Ca2ZrSnP3N (Pm)

This crystal was built from Ca2ZrSnN4 (P2/m) by replacing 75% of the N by P in an ordered pattern.

Method
VASP relaxed the cell in r2SCAN, with PBE PAW potentials (N, P, Ca_sv, Zr_sv, Sn_d), a 520 eV cutoff, Gaussian smearing of 0.1 eV. That geometry also served for the hybrid HSE06 (VASP). A copy was also relaxed with PBEsol (VASP).

Computing times, on virtual CPUs of a shared AMD EPYC server
Method | k-points | One run
r2SCAN (VASP) | 7×12×7 | 3.2 min on 12 CPUs
PBEsol (VASP) | 7×12×7 | 2.8 min on 6 CPUs
HSE06 (VASP) | 6×12×6 | 2.3 h on 16 CPUs
One run is the wall time to compute the 8-atom cell from scratch, at fixed geometry with those k-points, plus any analysis of its bands, orbitals and charges, which differs between methods. HSE06 (VASP) takes its exact exchange from every second k-point along each axis.

The formation energy's elemental references include orthorhombic P. HSE06 tends to make a metal's bands too wide and its moments too large, so a GGA is often nearer to measurement. The density of states is a broadened average over interpolated bands, and can be 20% or more from the value at the Fermi level itself.

Properties
Property | r2SCAN | HSE06 | PBEsol
Formation energy (eV/atom) | −0.954 | n/a | −0.848
Volume per atom (Å³) | 20.35 | n/a | 19.80
Density of states within 0.4 eV of E_F (states/eV per atom) | 0.12 | 0.06 | 0.19

It has no band gap in r2SCAN. It has none in HSE06 either. GAM in the program VASP disagrees on the formation energy, giving −0.370 eV/atom.

Stability
At 0 K, the machine-learned potential MACE-MPA-0 finds no imaginary vibration in a supercell of 32 atoms. Its r2SCAN energy of mixing from Ca2ZrSnN4 and Ca2ZrSnP4 in the P2/m structure is +70 meV/atom.

Structure
The crystal is monoclinic (Pm). Its primitive cell in JSON:
{"lattice_angstrom": [[6.9511, 0.0, -0.0489], [0.0, 3.6496, 0.0], [-2.4932, 0.0, 6.4351]], "species": ["N", "P", "P", "P", "Ca", "Ca", "Zr", "Sn"], "fractional": [[0.1715, 0.0, 0.7285], [0.774, 0.0, 0.2589], [0.2627, 0.5, 0.3014], [0.7322, 0.5, 0.7265], [0.0101, 0.0, 0.9953], [0.4743, 0.5, 0.9731], [0.0346, 0.5, 0.5552], [0.5404, 0.0, 0.4611]]}